Computed properties of Ba3S2Te (P-3m1)

The starting structure is a calculated one from the Open Quantum Materials Database.

VASP relaxed the cell in r2SCAN, with PBE PAW potentials (S, Te, Ba_sv_GW), a 520 eV cutoff, Gaussian smearing of 0.02 eV. That geometry also served for the hybrid HSE06 (VASP).

Computing times, on virtual CPUs of a shared Intel Xeon server
Method | k-points | One run
r2SCAN (VASP) | 6×6×2 | not given
TASK (GPAW) | 6×6×2 | 2.4 min on 2 CPUs
TASK (GPAW, second run) | 6×6×2 | 2.1 min on 2 CPUs
HSE06 (VASP) | 4×4×1 | not given
SOGGA11-X (VASP) | 4×4×1 | not given
One run is the wall time to compute the 6-atom cell from scratch, at fixed geometry with those k-points, plus any analysis of its bands, orbitals and charges, which differs between methods.

Spin-orbit coupling is left out of the gap, though the crystal holds Te. The formation energy's elemental references include the S8 molecule. A mobility here is the drift mobility that phonons alone allow, with no impurities, defects or alloy disorder; a Hall mobility can be 0.6 to 2 times that. It is from the Boltzmann equation at the r2SCAN geometry, with bands fitted to a separate HSE06 run and spin–orbit coupling added. The phonons and couplings are PBEsol's, as the program for them takes no meta-GGA. The phonons are adjusted to match the speeds of sound and zone-centre vibrations of r2SCAN (VASP), and PBEsol's permittivity is lowered by a rule tuned to measured ones. In tests with r2SCAN the mobility was 0.7 to 1.2 times the highest measured one for the purest crystals (Si, Ge, GaAs and InP). Across 33 crystals this ratio was typically 1.3, as it was with PBEsol, and between 0.8 and 5 in four cases out of five. A change of under about 10% can be numerical.

The crystal is trigonal (P-3m1). Its primitive cell in fractional coordinates:
a, b, c = 4.678, 4.678, 11.53 Å; α, β, γ = 90°, 90°, 120°
S 0.3333 0.6667 0.8436
S 0.6667 0.3333 0.1564
Te 0 0 0.5
Ba 0 0 0
Ba 0.3333 0.6667 0.3126
Ba 0.6667 0.3333 0.6874

At 0 K, r2SCAN finds no imaginary vibration at the zone centre.

Property | Method and value
Band gap (eV) | r2SCAN gives 1.90, HSE06 gives 2.34
Formation energy (eV/atom) | r2SCAN gives −2.301
Volume per atom (Å³) | r2SCAN gives 36.42
Electron mobility at 300 K (mean over directions), in cm²/(V s) | r2SCAN gives 40.7

In r2SCAN the gap is indirect; the valence edge is mainly Te p; the conduction edge is mainly Ba d. SOGGA11-X typically makes a semiconductor's gap 1.6 eV too wide. The hybrid SOGGA11-X in the program VASP disagrees on the band gap, giving 3.90 eV. The machine-learned potential PET-OMAD-S+D3(BJ) disagrees on the volume per atom, giving 33.54 Å³.